Relaxed structures: LaYSbO2

Films of LaYSbO2 with (100) faces were cut to different thicknesses. Each has the bulk's composition, and bare surfaces. The in-plane lattice was held at the bulk's, and all atoms relaxed.

The (100) surface of LaYSbO2 (I4mm), 3.9 Å film, relaxed in r2SCAN:
10
Lattice="3.9412 0 0 0 13.7066 0 0 0 14.9515" pbc="T T F"
Sb 0 9.15 5.674
Y 1.971 11.646 6.322
La 1.971 6.49 6.365
O 0 12.669 6.416
O 0 5.347 6.573
O 1.971 12.2 8.378
O 1.971 5.815 8.536
Y 0 4.792 8.629
La 0 13.343 8.587
Sb 1.971 2.297 9.277

The (100) surface of LaYSbO2 (I4mm), 3.9 Å film, relaxed in PBEsol:
10
Lattice="3.9022 0 0 0 13.5265 0 0 0 14.9515" pbc="T T F"
Sb 0 9.027 5.683
Y 1.951 11.494 6.326
La 1.951 6.405 6.366
O 0 12.514 6.424
O 0 5.266 6.574
O 1.951 12.03 8.377
O 1.951 5.75 8.527
Y 0 4.731 8.625
La 0 13.168 8.585
Sb 1.951 2.264 9.269

The (100) surface of LaYSbO2 (I4mm), 5.9 Å film, relaxed in r2SCAN:
15
Lattice="3.9412 0 0 0 13.7066 0 0 0 16.9029" pbc="T T F"
O 0 12.101 6.405
O 0 5.83 6.47
La 1.971 6.863 6.499
Y 1.971 11.24 6.652
Sb 1.971 2.346 7.038
Y 0 4.631 8.451
O 1.971 5.754 8.451
Sb 0 9.093 8.451
O 1.971 12.34 8.451
La 0 13.623 8.451
Sb 1.971 2.346 9.865
Y 1.971 11.24 10.251
O 0 5.83 10.433
La 1.971 6.863 10.404
O 0 12.101 10.498

The (100) surface of LaYSbO2 (I4mm), 5.9 Å film, relaxed in PBEsol:
15
Lattice="3.9022 0 0 0 13.5265 0 0 0 16.9029" pbc="T T F"
O 0 11.945 6.423
O 0 5.755 6.478
La 1.951 6.795 6.512
Y 1.951 11.071 6.662
Sb 1.951 2.312 7.046
Y 0 4.576 8.451
O 1.951 5.696 8.451
Sb 0 8.967 8.451
O 1.951 12.162 8.451
La 0 13.434 8.451
Sb 1.951 2.312 9.857
Y 1.951 11.071 10.241
O 0 5.755 10.425
La 1.951 6.795 10.391
O 0 11.945 10.48

The (100) surface of LaYSbO2 (I4mm), 7.8 Å film, relaxed in r2SCAN:
20
Lattice="3.9412 0 0 0 13.7066 0 0 0 18.8544" pbc="T T F"
O 0 5.923 6.448
O 0 11.958 6.431
La 1.971 6.984 6.602
Y 1.971 11.082 6.777
Sb 1.971 2.382 7.277
La 0 13.594 8.231
Y 0 4.654 8.312
O 1.971 5.741 8.453
O 1.971 12.339 8.459
Sb 0 9.093 8.689
Sb 1.971 2.24 10.165
O 0 5.486 10.395
O 0 12.594 10.402
Y 1.971 11.508 10.542
La 1.971 6.741 10.624
Sb 0 9.235 11.577
Y 0 4.229 12.077
La 0 0.131 12.252
O 1.971 5.105 12.424
O 1.971 12.776 12.407

The (100) surface of LaYSbO2 (I4mm), 7.8 Å film, relaxed in PBEsol:
20
Lattice="3.9022 0 0 0 13.5265 0 0 0 18.8544" pbc="T T F"
O 0 11.784 6.439
O 0 5.852 6.485
La 1.951 6.912 6.652
Y 1.951 10.91 6.795
Sb 1.951 2.358 7.239
La 0 13.422 8.218
Y 0 4.585 8.338
O 1.951 5.672 8.483
O 1.951 12.18 8.451
Sb 0 8.973 8.729
Sb 1.951 2.209 10.126
O 0 5.416 10.404
O 0 12.435 10.371
Y 1.951 11.349 10.516
La 1.951 6.659 10.636
Sb 0 9.121 11.615
Y 0 4.147 12.059
La 0 0.149 12.202
O 1.951 5.021 12.416
O 1.951 12.616 12.37

The (100) surface of LaYSbO2 (I4mm), 9.8 Å film, relaxed in r2SCAN:
25
Lattice="3.9412 0 0 0 13.7066 0 0 0 20.8058" pbc="T T F"
O 0 5.739 6.426
O 0 12.132 6.392
La 1.971 6.794 6.465
Y 1.971 11.224 6.686
Sb 1.971 2.362 7.242
Sb 0 9.077 8.154
Y 0 4.66 8.437
O 1.971 5.748 8.427
La 0 13.594 8.367
O 1.971 12.323 8.461
Sb 1.971 2.29 10.403
O 0 5.746 10.403
La 1.971 7.057 10.403
Y 1.971 11.243 10.403
O 0 12.306 10.403
O 1.971 12.323 12.344
Y 0 4.66 12.369
O 1.971 5.748 12.378
La 0 13.594 12.439
Sb 0 9.077 12.652
Sb 1.971 2.362 13.564
Y 1.971 11.224 14.12
La 1.971 6.794 14.341
O 0 5.739 14.379
O 0 12.132 14.414

The (100) surface of LaYSbO2 (I4mm), 9.8 Å film, relaxed in PBEsol:
25
Lattice="3.9022 0 0 0 13.5265 0 0 0 20.8058" pbc="T T F"
O 0 11.968 6.422
O 0 5.67 6.45
La 1.951 6.728 6.497
Y 1.951 11.059 6.712
Sb 1.951 2.328 7.277
Sb 0 8.957 8.205
O 1.951 5.685 8.44
La 0 13.412 8.389
Y 0 4.6 8.453
O 1.951 12.151 8.476
Sb 1.951 2.26 10.403
O 0 5.677 10.403
La 1.951 6.979 10.403
Y 1.951 11.07 10.403
O 0 12.141 10.403
O 1.951 12.151 12.33
Y 0 4.6 12.353
O 1.951 5.685 12.366
La 0 13.412 12.417
Sb 0 8.957 12.601
Sb 1.951 2.328 13.529
Y 1.951 11.059 14.094
La 1.951 6.728 14.308
O 0 5.67 14.356
O 0 11.968 14.384
